Crystal record: LaCu3Ge2 (P63/mmc)

The starting structure is a calculated one from the Alexandria database (agm002268268).

Structure relaxed by r2SCAN in our DFT code. Also run on that structure: the hybrid HSE06 (our DFT code). Relaxed separately: PBEsol (our DFT code) and the machine-learned potential MACE-MPA-0.

Computing times, on virtual CPUs of a shared AMD EPYC server
Method | k-points | One run
r2SCAN (our DFT code) | 9×9×2 | 53 s on 1 CPU
r2SCAN (VASP) | 9×9×2 | not given
PBEsol (our DFT code) | 9×9×2 | 31 s on 1 CPU
HSE06 (our DFT code) | 9×9×2 | 46 s on 8 CPUs
HSE12 (our DFT code) | 9×9×2 | 55 s on 8 CPUs
MACE-MPA-0 | n/a | under 1 s on 1 CPU
One run is the wall time to compute the 12-atom cell from scratch, at fixed geometry with those k-points, plus any analysis of its bands, orbitals and charges, which differs between methods.

HSE06 tends to make a metal's bands too wide and its moments too large, so a GGA is often nearer to measurement. The density of states is a broadened average over interpolated bands, and can be 20% or more from the value at the Fermi level itself.

data_LaCu3Ge2
_symmetry_space_group_name_H-M 'P63/mmc'
_symmetry_Int_Tables_number 194
_cell_length_a 4.108
_cell_length_b 4.108
_cell_length_c 14.167
_cell_angle_alpha 90
_cell_angle_beta 90
_cell_angle_gamma 120
loop_
_atom_site_label
_atom_site_fract_x
_atom_site_fract_y
_atom_site_fract_z
Cu1 0 0 0
Cu2 0.3333 0.6667 0.0734
Ge1 0.6667 0.3333 0.1065
La1 0 0 0.25

At 0 K, PBEsol finds no imaginary vibration at the zone centre, though MACE-MPA-0 finds it unstable against strain.

Formation energy (eV/atom): r2SCAN gives −0.388, PBEsol gives −0.397, MACE-MPA-0 gives −0.363
Volume per atom (Å³): r2SCAN gives 17.25, PBEsol gives 16.80, MACE-MPA-0 gives 17.64
Bulk modulus (GPa): PBEsol gives 108
Density of states within 0.4 eV of E_F (states/eV per atom): r2SCAN gives 0.38, HSE06 gives 0.31, PBEsol gives 0.39
Shear modulus (GPa): PBEsol gives 38
Debye temperature from elasticity (K): PBEsol gives 289
Highest phonon at Γ (cm⁻¹): PBEsol gives 237, MACE-MPA-0 gives 194

It has no band gap in r2SCAN. It has none in HSE06 or HSE12 either.